Relaxed structures: Ta2PdS6

Biaxial strain was applied to a sheet of Ta2PdS6 in its plane. Positive strain is tensile. Only the atoms relaxed in the strained cells.

A sheet of Ta2PdS6, relaxed in LDA (VASP):
9
Lattice="3.2098 0 0 -1.6049 8.9358 0 0 0 16.6208" pbc="T T F"
S 1.605 7.51 6.486
S 0 1.933 7.038
S 1.605 4.584 7.042
Ta 0 6.269 7.863
Pd 0 0 8.31
Ta 1.605 2.667 8.757
S 0 4.351 9.579
S 1.605 7.002 9.583
S 0 1.426 10.135

A sheet of Ta2PdS6, +0.8% biaxial strain in its plane, relaxed in LDA (VASP):
9
Lattice="3.2355 0 0 -1.6178 9.009 0 0 0 16.6208" pbc="T T F"
S 1.618 7.561 6.502
S 0 1.944 7.042
S 1.618 4.634 7.053
Ta 0 6.316 7.87
Pd 0 0 8.31
Ta 1.618 2.693 8.751
S 0 4.375 9.568
S 1.618 7.065 9.579
S 0 1.448 10.118

A sheet of Ta2PdS6, +1.6% biaxial strain in its plane, relaxed in LDA (VASP):
9
Lattice="3.2612 0 0 -1.6306 9.0805 0 0 0 16.6208" pbc="T T F"
S 1.631 7.61 6.519
S 0 1.954 7.046
S 1.631 4.682 7.063
Ta 0 6.361 7.877
Pd 0 0 8.31
Ta 1.631 2.72 8.744
S 0 4.398 9.558
S 1.631 7.127 9.574
S 0 1.471 10.102

A sheet of Ta2PdS6, +3.2% biaxial strain in its plane, relaxed in LDA (VASP):
9
Lattice="3.3126 0 0 -1.6563 9.2235 0 0 0 16.6208" pbc="T T F"
S 1.656 7.708 6.551
S 0 1.975 7.053
S 1.656 4.78 7.083
Ta 0 6.452 7.891
Pd 0 0 8.31
Ta 1.656 2.772 8.73
S 0 4.444 9.537
S 1.656 7.248 9.568
S 0 1.516 10.07
